Relaxed structures: NaOH

In NaOH, every Na atom was replaced by Li or Rb. Each began in the structure of NaOH, and the atoms and the lattice relaxed within its symmetry.

NaOH (P21/m), relaxed in PBE+D3(BJ) (VASP) (doubtful):
{"group": "P2_1/m", "cell": {"a": 3.365, "b": 3.449, "c": 5.268, "beta": 102.62}, "sites": [["H", "2e", 0.0013, 0.25, 0.4201], ["Na", "2e", 0.3111, 0.75, 0.1947], ["O", "2e", 0.1978, 0.75, 0.7446]]}

LiOH (P21/m), unstable to distortion according to a learned potential, relaxed in PBE+D3(BJ) (VASP):
{"group": "P2_1/m", "cell": {"a": 2.859, "b": 3.005, "c": 5.049, "beta": 102.44}, "sites": [["H", "2e", 0.0423, 0.25, 0.3934], ["Li", "2e", 0.3166, 0.75, 0.1612], ["O", "2e", 0.216, 0.75, 0.7673]]}

RbOH (P21/m), unstable to distortion according to a learned potential, relaxed in PBE+D3(BJ) (VASP):
{"group": "P2_1/m", "cell": {"a": 4.177, "b": 4.172, "c": 6.025, "beta": 104.62}, "sites": [["H", "2e", 0.4732, 0.25, 0.4193], ["O", "2e", 0.3251, 0.25, 0.2659], ["Rb", "2e", 0.1731, 0.25, 0.7886]]}
